Relaxed structures: CuAsSe2

The crystal structure of CuAsSe2 was changed from R3m to P-4m2 or I-42d. The composition was held, and the atoms and the lattice relaxed within each structure's symmetry.

CuAsSe2 (R3m), unstable to distortion according to a learned potential, relaxed in PBEsol (VASP):
{"group": "R3m", "cell": {"a": 4.322, "c": 17.123}, "sites": [["As", "3a", 0, 0, 0.9939], ["Cu", "3a", 0, 0, 0.4916], ["Se", "3a", 0, 0, 0.1334], ["Se", "3a", 0, 0, 0.632]]}

CuAsSe2 (P-4m2), unstable to distortion according to a learned potential, relaxed in PBEsol (VASP):
{"group": "P-4m2", "cell": {"a": 4.395, "c": 4.625}, "sites": [["As", "1c", 0.5, 0.5, 0.5], ["Cu", "1a", 0, 0, 0], ["Se", "2g", 0, 0.5, 0.2261]]}

CuAsSe2 (I-42d), unstable to distortion according to a learned potential, relaxed in PBEsol (VASP):
{"group": "I-42d", "cell": {"a": 5.699, "c": 11.75}, "sites": [["As", "4a", 0, 0, 0], ["Cu", "4b", 0, 0, 0.5], ["Se", "8d", 0.2161, 0.75, 0.625]]}
